Relaxed structures from a DFT study of interstitial N in C (Fd-3m)

They can include metastable forms and reference structures, such as a clean host or a free molecule. Learned potentials proposed many of the starting structures, and made any amorphous part.

A periodic cell (C280N, charge +1), relaxed in r2SCAN:
281
Lattice="0 -7.1195 10.6792 -7.1195 -10.6792 0 10.6792 0 -7.1195" pbc="T T T"
N 3.348 -10.235 -6.677
C 9.243 -1.401 -6.682
C 2.893 -9.281 -5.764
C 4.907 -7.565 -5.797
C 6.68 -5.782 -5.784
C 8.452 -4.005 -5.785
C 8.395 -0.46 -5.776
C 2.136 -10.222 -4.854
C 3.994 -8.476 -4.93
C 5.789 -6.675 -4.893
C 7.567 -4.894 -4.891
C 5.775 -3.121 -4.893
C 9.346 -3.111 -4.896
C 7.537 -1.344 -4.889
C 3.114 -11.103 -4.028
C 4.898 -9.36 -4.024
C 1.287 -9.339 -3.978
C 3.103 -7.572 -4.02
C 6.683 -7.563 -4.005
C 4.894 -5.788 -4.007
C 6.674 -4.006 -4.004
C 4.891 -2.228 -4.002
C 8.452 -2.224 -4.009
C 6.661 -0.449 -4
C 2.228 -12.011 -3.127
C 0.423 -10.234 -3.101
C 4.005 -10.235 -3.127
C 2.214 -8.455 -3.116
C 5.785 -8.455 -3.125
C 0.442 -6.67 -3.115
C 4 -6.681 -3.126
C 7.57 -6.673 -3.113
C 2.223 -4.893 -3.114
C 5.786 -4.898 -3.116
C 4.006 -3.118 -3.114
C 7.568 -3.117 -3.116
C 5.786 -1.34 -3.115
C 3.118 -12.902 -2.231
C -2.208 -11.128 -2.229
C 1.336 -11.123 -2.229
C 4.895 -11.125 -2.232
C -0.45 -9.343 -2.218
C 3.112 -9.344 -2.233
C 1.333 -7.56 -2.225
C 4.888 -7.568 -2.237
C -0.443 -5.779 -2.225
C 3.112 -5.787 -2.231
C 6.676 -5.787 -2.226
C 1.335 -4.001 -2.222
C 4.898 -4.008 -2.226
C 8.459 -4.005 -2.225
C 3.122 -2.226 -2.222
C 6.681 -2.228 -2.227
C 2.229 -13.795 -1.335
C 0.453 -12.018 -1.337
C 4.004 -12.015 -1.338
C -1.325 -10.234 -1.332
C 2.226 -10.236 -1.34
C 5.781 -10.234 -1.34
C 0.447 -8.452 -1.335
C 4 -8.456 -1.343
C 7.561 -8.453 -1.338
C -3.087 -8.443 -1.337
C -1.326 -6.667 -1.334
C 2.224 -6.673 -1.338
C 5.777 -6.678 -1.346
C 0.447 -4.891 -1.334
C 4.005 -4.899 -1.341
C 7.569 -4.897 -1.335
C 2.229 -3.114 -1.335
C 5.796 -3.122 -1.338
C 4.04 -1.346 -1.343
C -3.937 -11.143 -0.456
C 4.887 -9.346 -0.452
C 6.659 -7.566 -0.458
C 4.89 -5.788 -0.452
C 3.118 -14.688 -0.439
C 1.339 -12.907 -0.446
C 4.894 -12.906 -0.444
C -0.433 -11.126 -0.446
C 3.114 -11.126 -0.448
C -2.202 -9.339 -0.444
C 1.338 -9.343 -0.448
C -0.435 -7.558 -0.445
C 3.111 -7.565 -0.45
C -3.951 -7.525 -0.444
C -2.21 -5.77 -0.445
C 1.338 -5.782 -0.446
C 8.454 -5.789 -0.444
C -0.443 -3.999 -0.446
C 3.121 -4.009 -0.447
C 6.68 -4.011 -0.447
C 1.348 -2.223 -0.431
C 4.918 -2.236 -0.447
C 0.45 -13.798 0.445
C -1.317 -12.019 0.444
C 2.226 -12.018 0.444
C 5.781 -12.014 0.444
C -6.073 -10.234 0.446
C -3.073 -10.233 0.448
C 0.453 -10.234 0.444
C 4 -10.237 0.441
C 2.225 -8.455 0.443
C 5.771 -8.458 0.437
C -1.317 -8.448 0.447
C -3.083 -6.65 0.448
C 0.451 -6.67 0.445
C 4 -6.677 0.44
C 7.539 -6.679 0.426
C -1.326 -4.886 0.446
C 2.227 -4.895 0.443
C 5.785 -4.903 0.438
C 0.449 -3.112 0.445
C 4.034 -3.138 0.442
C 2.336 -1.395 0.436
C 4.006 -13.8 0.451
C -4.783 -8.392 0.456
C 9.347 -4.9 0.456
C 1.333 -14.688 1.337
C -3.95 -12.941 1.335
C -0.437 -12.907 1.336
C 3.114 -12.909 1.337
C -5.582 -11.193 1.349
C -2.198 -11.127 1.339
C 1.339 -11.125 1.334
C 4.886 -11.128 1.333
C 6.654 -9.352 1.328
C -0.432 -9.341 1.336
C 3.112 -9.346 1.333
C -2.2 -7.552 1.339
C 1.339 -7.562 1.334
C 4.884 -7.567 1.33
C 8.404 -7.572 1.305
C -0.436 -5.778 1.336
C 3.114 -5.786 1.333
C 6.658 -5.789 1.326
C 1.34 -4.003 1.335
C 4.905 -4.018 1.332
C -0.452 -2.219 1.316
C -3.937 -9.323 1.351
C 10.234 -5.807 1.357
C -1.334 -13.796 2.223
C 2.224 -13.799 2.227
C -6.658 -11.992 2.188
C -3.086 -12.022 2.23
C 0.451 -12.014 2.225
C 4 -12.019 2.225
C -1.317 -10.232 2.229
C 2.225 -10.236 2.225
C 5.77 -10.242 2.222
C 0.453 -8.452 2.227
C 3.998 -8.457 2.223
C 7.53 -8.468 2.216
C -3.076 -8.441 2.237
C -1.321 -6.667 2.229
C 2.226 -6.674 2.225
C 5.769 -6.678 2.22
C 9.255 -6.689 2.18
C 0.45 -4.89 2.225
C 4.004 -4.899 2.223
C 7.537 -4.891 2.216
C 2.237 -3.119 2.222
C 4.02 -15.597 2.263
C -4.803 -10.224 2.258
C 1.275 -16.453 3.102
C -0.461 -14.678 3.113
C 3.106 -14.691 3.133
C -5.778 -12.897 3.103
C -2.215 -12.905 3.119
C 1.332 -12.902 3.117
C 4.891 -12.909 3.115
C -3.963 -11.128 3.135
C -0.437 -11.122 3.119
C 3.111 -11.127 3.116
C 6.656 -11.138 3.114
C 8.396 -9.387 3.112
C -2.202 -9.34 3.124
C 1.338 -9.344 3.118
C 4.883 -9.349 3.114
C -0.435 -7.56 3.119
C 3.111 -7.565 3.116
C 6.648 -7.571 3.111
C 10.011 -7.63 3.091
C -2.219 -5.782 3.117
C 1.338 -5.782 3.116
C 4.885 -5.786 3.114
C -0.442 -4.001 3.113
C 3.117 -4.007 3.116
C -1.349 -15.571 4.004
C 2.123 -15.51 4.01
C -3.115 -13.792 4.005
C 0.416 -13.77 4.006
C 4.003 -13.798 4.006
C -4.888 -12.012 4.003
C -1.334 -12.006 4.009
C 2.223 -12.015 4.007
C 5.776 -12.022 4.006
C 7.532 -10.259 4.004
C -3.094 -10.229 4.017
C 0.45 -10.232 4.009
C 3.998 -10.239 4.006
C -1.322 -8.45 4.012
C 2.225 -8.455 4.008
C 5.767 -8.461 4.005
C 0.451 -6.672 4.009
C 3.999 -6.676 4.006
C 7.526 -6.677 4.002
C -1.33 -4.892 4.006
C 2.226 -4.895 4.006
C 0.448 -3.11 3.999
C -0.467 -16.461 4.895
C -2.232 -14.68 4.895
C 1.278 -14.643 4.896
C -4.004 -12.903 4.895
C -0.459 -12.888 4.898
C 3.111 -12.905 4.897
C -2.218 -11.12 4.903
C 1.335 -11.122 4.899
C 4.888 -11.129 4.896
C 6.653 -9.355 4.896
C -4.004 -9.345 4.891
C -0.439 -9.341 4.902
C 3.111 -9.346 4.898
C -2.221 -7.564 4.897
C 1.337 -7.563 4.9
C 4.885 -7.567 4.897
C -0.442 -5.784 4.897
C 3.113 -5.784 4.898
C 1.337 -4.003 4.894
C -3.117 -15.573 5.786
C 0.414 -15.563 5.791
C -4.895 -13.793 5.785
C -1.344 -13.787 5.787
C 2.21 -13.787 5.782
C -3.116 -12.011 5.786
C 0.441 -12.007 5.789
C 4.001 -12.017 5.786
C -1.331 -10.231 5.791
C 2.224 -10.233 5.79
C 0.448 -8.453 5.792
C 4 -8.458 5.788
C -1.332 -6.674 5.788
C 2.225 -6.674 5.79
C 5.776 -6.676 5.784
C 0.447 -4.894 5.788
C -2.222 -16.462 6.67
C -4.005 -14.682 6.675
C -0.458 -14.676 6.678
C -2.229 -12.9 6.676
C 1.33 -12.898 6.677
C -4.01 -11.124 6.671
C -0.446 -11.117 6.683
C 3.113 -11.125 6.677
C -2.229 -9.345 6.673
C 1.335 -9.34 6.684
C -0.445 -7.565 6.681
C 3.115 -7.563 6.679
C 1.337 -5.784 6.681
C -3.095 -17.355 7.555
C -4.888 -15.575 7.567
C -1.336 -15.57 7.566
C -3.115 -13.792 7.565
C -1.337 -12.012 7.565
C -3.122 -10.235 7.562
C 0.444 -10.226 7.575
C -1.347 -8.453 7.563
C 2.227 -8.453 7.576
C 0.446 -6.674 7.576
C -3.964 -16.457 8.436
C -5.78 -14.691 8.466
C -2.214 -14.676 8.453
C -4.005 -12.902 8.452
C -2.23 -11.125 8.451
C -0.456 -9.335 8.468
C 1.339 -7.548 8.474
C -4.803 -17.362 9.314
C -4.886 -13.79 9.348
C -3.117 -12.014 9.343
C -1.349 -10.239 9.347
C 0.435 -8.432 9.379
C -5.581 -16.393 10.223

A periodic cell (C280N, net moment 1 μB), relaxed in r2SCAN:
281
Lattice="0 -7.1195 10.6792 -7.1195 -10.6792 0 10.6792 0 -7.1195" pbc="T T T"
N 3.35 -10.235 -6.676
C 9.242 -1.387 -6.687
C 2.88 -9.316 -5.756
C 4.901 -7.582 -5.806
C 6.678 -5.786 -5.786
C 8.452 -4.003 -5.786
C 8.39 -0.461 -5.773
C 3.985 -8.497 -4.937
C 5.785 -6.685 -4.899
C 7.566 -4.895 -4.893
C 5.774 -3.123 -4.893
C 9.347 -3.104 -4.899
C 7.534 -1.345 -4.89
C 2.123 -10.225 -4.845
C 3.11 -11.104 -4.024
C 4.9 -9.366 -4.023
C 1.28 -9.343 -3.971
C 3.103 -7.58 -4.022
C 6.681 -7.567 -4.007
C 4.893 -5.793 -4.01
C 6.673 -4.008 -4.005
C 4.89 -2.229 -4.003
C 8.451 -2.223 -4.009
C 6.659 -0.45 -4
C 2.227 -12.011 -3.125
C 0.419 -10.234 -3.096
C 4.004 -10.235 -3.124
C 2.211 -8.457 -3.115
C 5.782 -8.459 -3.127
C 0.443 -6.669 -3.114
C 3.998 -6.685 -3.129
C 7.568 -6.675 -3.116
C 2.222 -4.891 -3.113
C 5.784 -4.9 -3.118
C 4.004 -3.117 -3.113
C 7.567 -3.117 -3.117
C 5.785 -1.34 -3.114
C 3.117 -12.902 -2.23
C -2.209 -11.127 -2.229
C 1.333 -11.124 -2.227
C 4.895 -11.125 -2.229
C -0.452 -9.343 -2.215
C 3.111 -9.345 -2.232
C 1.332 -7.561 -2.224
C 4.887 -7.569 -2.238
C -0.442 -5.776 -2.223
C 3.111 -5.787 -2.232
C 6.674 -5.787 -2.229
C 1.336 -3.995 -2.218
C 4.896 -4.009 -2.227
C 8.457 -4.005 -2.227
C 3.12 -2.223 -2.22
C 6.68 -2.229 -2.227
C 2.229 -13.796 -1.336
C 0.452 -12.018 -1.336
C 4.005 -12.016 -1.337
C -1.327 -10.234 -1.331
C 2.225 -10.236 -1.338
C 5.781 -10.234 -1.339
C 0.446 -8.452 -1.333
C 3.999 -8.456 -1.343
C 7.56 -8.453 -1.339
C -3.083 -8.443 -1.341
C -1.324 -6.665 -1.334
C 2.223 -6.672 -1.338
C 5.773 -6.678 -1.349
C 0.447 -4.886 -1.333
C 4.002 -4.898 -1.341
C 7.568 -4.897 -1.338
C 2.225 -3.103 -1.329
C 5.795 -3.122 -1.338
C 4.036 -1.343 -1.34
C -3.94 -11.137 -0.456
C 4.886 -9.347 -0.451
C 6.655 -7.565 -0.461
C 4.888 -5.787 -0.453
C 3.117 -14.688 -0.441
C 1.339 -12.909 -0.445
C 4.894 -12.907 -0.444
C -0.434 -11.126 -0.445
C 3.113 -11.128 -0.447
C -2.202 -9.339 -0.443
C 1.337 -9.344 -0.446
C -0.435 -7.557 -0.443
C 3.111 -7.565 -0.45
C -3.949 -7.527 -0.445
C -2.209 -5.768 -0.444
C 1.337 -5.779 -0.445
C 8.452 -5.788 -0.447
C -0.442 -3.993 -0.444
C 3.119 -4.004 -0.445
C 6.679 -4.011 -0.448
C 1.343 -2.204 -0.423
C 4.916 -2.235 -0.447
C 0.449 -13.8 0.445
C -1.317 -12.019 0.445
C 2.226 -12.02 0.446
C 5.782 -12.015 0.444
C -6.058 -10.234 0.446
C -3.074 -10.233 0.449
C 0.452 -10.235 0.445
C 3.999 -10.238 0.442
C 2.225 -8.455 0.443
C 5.77 -8.458 0.436
C -4.792 -8.405 0.436
C -1.318 -8.448 0.447
C -3.083 -6.652 0.445
C 0.451 -6.668 0.446
C 3.998 -6.676 0.439
C 7.534 -6.679 0.421
C -1.326 -4.882 0.445
C 2.226 -4.89 0.444
C 5.783 -4.903 0.438
C 0.448 -3.101 0.446
C 4.034 -3.136 0.445
C 4.008 -13.802 0.451
C 9.347 -4.901 0.453
C 2.327 -1.382 0.457
C 1.332 -14.69 1.337
C -3.949 -12.938 1.336
C -0.437 -12.908 1.336
C 3.114 -12.914 1.338
C -2.198 -11.127 1.34
C 1.338 -11.127 1.335
C 4.886 -11.13 1.333
C 6.653 -9.351 1.328
C -0.432 -9.341 1.337
C 3.111 -9.347 1.333
C -2.201 -7.552 1.339
C 1.338 -7.561 1.335
C 4.883 -7.567 1.329
C 8.397 -7.568 1.298
C -0.437 -5.776 1.336
C 3.113 -5.783 1.333
C 6.656 -5.789 1.324
C 1.34 -3.997 1.335
C 4.905 -4.017 1.331
C -0.449 -2.205 1.314
C -5.561 -11.169 1.383
C -3.94 -9.329 1.351
C 10.231 -5.806 1.352
C -1.333 -13.796 2.224
C 2.226 -13.807 2.23
C -6.65 -11.98 2.191
C -3.082 -12.021 2.235
C 0.451 -12.016 2.226
C 4 -12.022 2.226
C -1.316 -10.233 2.23
C 2.225 -10.237 2.225
C 5.77 -10.243 2.222
C 0.453 -8.452 2.227
C 3.997 -8.457 2.223
C 7.528 -8.466 2.214
C -3.08 -8.445 2.234
C -1.321 -6.667 2.228
C 2.225 -6.673 2.224
C 5.768 -6.678 2.219
C 9.243 -6.687 2.171
C 0.45 -4.887 2.224
C 4.004 -4.897 2.223
C 7.534 -4.891 2.216
C 2.239 -3.115 2.223
C 4.029 -15.609 2.259
C -4.793 -10.244 2.275
C 1.271 -16.453 3.099
C -0.461 -14.678 3.113
C 3.109 -14.705 3.135
C -5.777 -12.893 3.105
C -2.212 -12.904 3.12
C 1.333 -12.906 3.118
C 4.891 -12.914 3.115
C -0.435 -11.123 3.12
C 3.111 -11.129 3.116
C 6.655 -11.139 3.114
C 4.882 -9.35 3.113
C 8.396 -9.381 3.113
C -2.201 -9.34 3.125
C 1.338 -9.344 3.118
C -0.435 -7.56 3.119
C 3.111 -7.564 3.115
C 6.647 -7.571 3.11
C 9.999 -7.595 3.083
C -2.22 -5.782 3.115
C 1.338 -5.78 3.115
C 4.885 -5.786 3.113
C -0.441 -3.997 3.111
C 3.117 -4.005 3.116
C -3.95 -11.123 3.151
C -1.349 -15.571 4.003
C 2.123 -15.524 4.015
C -3.114 -13.791 4.006
C 0.417 -13.773 4.008
C 4.002 -13.807 4.005
C -4.883 -12.011 4.007
C -1.332 -12.007 4.012
C 2.224 -12.018 4.007
C 5.775 -12.026 4.005
C 7.532 -10.257 4.003
C -3.086 -10.232 4.026
C 0.451 -10.233 4.01
C 3.998 -10.241 4.006
C -1.322 -8.451 4.011
C 2.225 -8.455 4.007
C 5.766 -8.462 4.004
C 0.451 -6.671 4.007
C 3.999 -6.676 4.006
C 7.524 -6.677 4.001
C -1.331 -4.891 4.004
C 2.227 -4.893 4.006
C 0.45 -3.107 3.999
C -0.467 -16.461 4.893
C -2.231 -14.679 4.895
C 1.28 -14.649 4.896
C -4.003 -12.903 4.897
C -0.456 -12.889 4.899
C 3.111 -12.911 4.896
C -2.212 -11.118 4.909
C 1.336 -11.123 4.9
C 4.887 -11.132 4.896
C 6.652 -9.356 4.896
C -4.003 -9.346 4.892
C -0.438 -9.341 4.902
C 3.112 -9.347 4.897
C -2.222 -7.564 4.896
C 1.338 -7.563 4.899
C 4.885 -7.568 4.895
C -0.442 -5.782 4.895
C 3.113 -5.783 4.897
C 1.337 -4.001 4.893
C -3.114 -15.572 5.783
C 0.413 -15.564 5.792
C -4.893 -13.793 5.785
C -1.343 -13.786 5.787
C 2.21 -13.792 5.782
C -3.113 -12.011 5.788
C 0.443 -12.007 5.791
C 4 -12.021 5.785
C -1.328 -10.231 5.794
C 2.224 -10.234 5.791
C 0.449 -8.452 5.791
C 3.999 -8.458 5.787
C -1.333 -6.673 5.786
C 2.226 -6.674 5.788
C 5.777 -6.675 5.781
C 0.447 -4.894 5.786
C -2.217 -16.463 6.665
C -4.003 -14.682 6.673
C -0.457 -14.676 6.678
C -2.228 -12.899 6.678
C 1.331 -12.899 6.678
C -4.009 -11.124 6.672
C -0.443 -11.115 6.686
C 3.113 -11.126 6.677
C -2.229 -9.344 6.673
C 1.336 -9.339 6.685
C -0.445 -7.564 6.679
C 3.117 -7.562 6.678
C 1.337 -5.783 6.679
C -3.088 -17.352 7.547
C -4.883 -15.575 7.563
C -1.335 -15.569 7.565
C -3.114 -13.791 7.565
C -1.336 -12.01 7.567
C -3.122 -10.234 7.562
C 0.444 -10.221 7.579
C -1.348 -8.45 7.563
C 2.225 -8.45 7.577
C 0.446 -6.674 7.573
C -3.95 -16.461 8.421
C -5.779 -14.695 8.464
C -2.212 -14.675 8.453
C -4.005 -12.902 8.453
C -2.229 -11.122 8.453
C -0.455 -9.326 8.471
C 1.343 -7.541 8.473
C -4.793 -17.342 9.298
C -4.884 -13.793 9.346
C -3.116 -12.013 9.344
C -1.348 -10.233 9.347
C 0.426 -8.411 9.386
C -5.561 -16.416 10.189

A periodic cell (C128N, charge -1), relaxed in r2SCAN with forces of up to 0.23 eV/Å left:
129
Lattice="7.1195 -7.1195 0 7.1195 0 7.1195 0 -7.1195 7.1195" pbc="T T T"
C 6.668 -5.776 1.345
C 3.119 -2.222 1.339
C 1.334 -0.443 1.332
C 4.98 -3.886 1.402
C 7.563 -8.457 2.22
C 5.784 -6.646 2.237
C 2.24 -3.124 2.223
C 4.225 -4.664 2.451
C 6.678 -7.562 3.105
C 8.457 -5.783 3.114
C 6.715 -3.978 3.139
C 1.337 -2.234 3.101
C 4.916 -2.198 3.128
C 3.115 -0.446 3.109
C 5.011 -5.7 3.248
C 3.147 -3.949 3.166
C 7.561 -10.242 3.994
C 5.779 -8.45 3.994
C 9.342 -8.465 3.991
C 7.563 -6.677 3.999
C 4.02 -6.632 3.999
C 2.24 -4.897 3.987
C 4.016 -3.083 4.035
C 5.869 -4.869 4.09
C 6.667 -9.351 4.885
C 4.894 -7.555 4.885
C 8.444 -7.577 4.87
C 3.121 -5.776 4.89
C 6.708 -5.776 4.921
C 10.228 -5.793 4.887
C 1.333 -4.018 4.882
C 4.923 -3.988 4.924
C 8.469 -4.002 4.902
C 3.123 -2.233 4.886
C 6.688 -2.215 4.901
C 4.896 -0.447 4.889
C 11.116 -8.49 5.746
C 9.323 -6.703 5.747
C 7.556 -12.019 5.782
C 5.777 -10.241 5.784
C 9.34 -10.248 5.77
C 4.007 -8.451 5.781
C 7.552 -8.465 5.771
C 2.226 -6.668 5.781
C 5.785 -6.674 5.782
C 4.01 -4.888 5.786
C 7.567 -4.903 5.783
C 5.794 -3.104 5.799
C 10.208 -7.656 6.579
C 8.416 -5.797 6.633
C 6.664 -11.135 6.678
C 8.44 -9.37 6.657
C 4.89 -9.349 6.676
C 3.116 -7.563 6.67
C 6.659 -7.573 6.663
C 1.332 -5.784 6.673
C 4.896 -5.783 6.673
C 11.978 -5.807 6.668
C 3.114 -4.008 6.67
C 6.683 -4.003 6.677
C 10.237 -4.029 6.692
C 4.898 -2.228 6.671
C 8.462 -2.224 6.676
C 6.672 -0.442 6.675
C 11.044 -6.803 7.42
C 9.318 -8.492 7.532
C 7.537 -6.692 7.544
C 9.27 -4.93 7.504
C 7.556 -13.789 7.567
C 5.761 -12.01 7.597
C 9.341 -12.015 7.562
C 4.013 -10.235 7.594
C 7.557 -10.242 7.56
C 11.121 -10.236 7.559
C 2.226 -8.452 7.565
C 5.781 -8.457 7.561
C 12.9 -8.46 7.562
C 4.003 -6.674 7.56
C 5.784 -4.894 7.561
C 7.57 -3.116 7.569
C 10 -6.004 8.227
C 10.227 -9.348 8.441
C 8.397 -7.618 8.435
C 11.989 -7.57 8.429
C 6.668 -5.79 8.446
C 4.894 -4.005 8.449
C 8.457 -4.023 8.445
C 6.675 -2.226 8.449
C 8.454 -11.125 8.452
C 6.695 -9.327 8.459
C 4.895 -7.563 8.451
C 3.115 -5.784 8.451
N 11.062 -5.654 8.816
C 9.342 -13.793 9.341
C 11.122 -12.013 9.341
C 9.345 -10.234 9.339
C 12.9 -10.233 9.339
C 7.554 -8.465 9.332
C 4.009 -8.449 9.346
C 11.115 -8.446 9.324
C 5.782 -6.676 9.341
C 9.235 -6.745 9.288
C 7.558 -4.898 9.335
C 7.569 -12.008 9.351
C 5.848 -10.163 9.36
C 10.235 -11.122 10.232
C 8.467 -9.335 10.231
C 12.008 -9.337 10.224
C 6.678 -7.562 10.232
C 10.233 -7.535 10.195
C 4.893 -5.786 10.23
C 8.45 -5.794 10.205
C 6.67 -4.008 10.227
C 11.121 -13.796 11.119
C 9.346 -12.014 11.123
C 12.899 -12.016 11.122
C 7.592 -10.219 11.134
C 11.124 -10.231 11.121
C 5.792 -8.44 11.13
C 9.356 -8.44 11.114
C 7.566 -6.669 11.118
C 12.008 -11.128 12.014
C 10.24 -9.338 12.011
C 8.463 -7.557 12.008
C 6.671 -5.789 12.01
C 12.896 -13.793 12.902
C 11.115 -12.025 12.904
C 9.358 -10.235 12.913
C 7.571 -8.446 12.906

A periodic cell (C128N, net moment 1 μB), relaxed in r2SCAN with forces of up to 0.13 eV/Å left:
129
Lattice="7.1195 -7.1195 0 7.1195 0 7.1195 0 -7.1195 7.1195" pbc="T T T"
C 6.631 -5.879 1.346
C 4.909 -4.004 1.334
C 3.122 -2.239 1.335
C 1.336 -0.486 1.335
C 7.559 -8.479 2.228
C 5.76 -6.715 2.224
C 4.012 -4.89 2.226
C 2.227 -3.122 2.227
C 6.669 -7.591 3.12
C 4.898 -5.79 3.112
C 3.12 -4.006 3.119
C 6.716 -4.025 3.073
C 1.336 -2.239 3.121
C 4.909 -2.233 3.116
C 3.125 -0.477 3.123
C 8.444 -5.878 3.16
C 7.561 -10.238 4.013
C 5.778 -8.464 4.007
C 9.344 -8.47 4.014
C 4.007 -6.664 4.008
C 7.563 -6.715 4.027
C 2.226 -4.89 4.013
C 5.796 -4.9 3.992
C 4.009 -3.119 4.009
C 6.676 -9.339 4.897
C 4.894 -7.565 4.894
C 8.453 -7.564 4.894
C 3.113 -5.789 4.898
C 6.678 -5.79 4.891
C 10.235 -5.775 4.883
C 1.335 -4.005 4.908
C 4.895 -4.01 4.894
C 8.454 -4.005 4.881
C 3.117 -2.233 4.907
C 6.674 -2.235 4.881
C 4.896 -0.443 4.894
C 7.582 -12.015 5.808
C 5.792 -10.231 5.793
C 9.323 -10.229 5.803
C 4.006 -8.465 5.78
C 7.564 -8.415 5.76
C 11.121 -8.45 5.786
C 2.223 -6.716 5.761
C 5.779 -6.665 5.78
C 9.345 -6.659 5.774
C 3.991 -4.9 5.797
C 7.561 -4.891 5.776
C 5.778 -3.12 5.779
C 8.444 -9.251 6.63
C 1.346 -5.879 6.63
C 6.71 -11.098 6.709
C 4.897 -9.34 6.675
C 3.121 -7.591 6.668
C 6.668 -7.54 6.667
C 10.244 -7.533 6.667
C 4.891 -5.79 6.676
C 8.456 -5.771 6.668
C 12.028 -5.774 6.674
C 3.073 -4.024 6.714
C 6.67 -4.007 6.669
C 10.239 -4.003 6.669
C 4.881 -2.235 6.673
C 8.454 -2.239 6.667
C 6.667 -0.478 6.665
C 9.374 -12.246 7.537
C 7.518 -10.016 7.521
C 7.55 -13.857 7.551
C 5.807 -12.015 7.583
C 4.012 -10.239 7.562
C 11.102 -10.231 7.584
C 2.227 -8.479 7.561
C 12.893 -8.471 7.562
C 5.758 -8.414 7.564
C 9.354 -8.392 7.551
C 4.027 -6.716 7.564
C 7.558 -6.651 7.559
C 11.134 -6.658 7.562
C 5.774 -4.891 7.562
C 9.346 -4.888 7.561
C 7.56 -3.122 7.561
C 6.631 -9.248 8.444
C 3.161 -5.88 8.445
N 8.459 -11.778 8.453
C 8.454 -10.51 8.452
C 10.277 -9.251 8.462
C 4.895 -7.564 8.453
C 12.015 -7.565 8.455
C 8.455 -7.523 8.454
C 6.668 -5.771 8.455
C 10.242 -5.771 8.453
C 4.881 -4.005 8.454
C 8.455 -4.005 8.454
C 6.668 -2.239 8.453
C 11.1 -12.016 9.325
C 5.804 -10.23 9.325
C 12.894 -10.239 9.345
C 4.014 -8.471 9.345
C 11.145 -8.415 9.342
C 5.773 -6.658 9.346
C 9.347 -6.65 9.348
C 7.56 -4.888 9.347
C 9.356 -13.857 9.358
C 7.538 -12.24 9.372
C 9.386 -10.017 9.387
C 7.55 -8.392 9.356
C 10.198 -11.101 10.199
C 12.01 -9.341 10.232
C 6.667 -7.531 10.243
C 10.241 -7.54 10.24
C 4.883 -5.774 10.234
C 8.454 -5.771 10.241
C 6.67 -4.003 10.238
C 8.464 -9.25 10.275
C 11.121 -13.796 11.122
C 9.324 -12.017 11.102
C 12.898 -12.008 11.129
C 7.583 -10.231 11.102
C 11.113 -10.233 11.114
C 5.786 -8.45 11.122
C 9.342 -8.415 11.146
C 7.562 -6.658 11.135
C 12.014 -11.116 12.014
C 10.233 -9.341 12.01
C 8.456 -7.565 12.014
C 6.675 -5.773 12.027
C 12.906 -13.796 12.907
C 11.128 -12.009 12.899
C 9.344 -10.239 12.895
C 7.561 -8.471 12.893
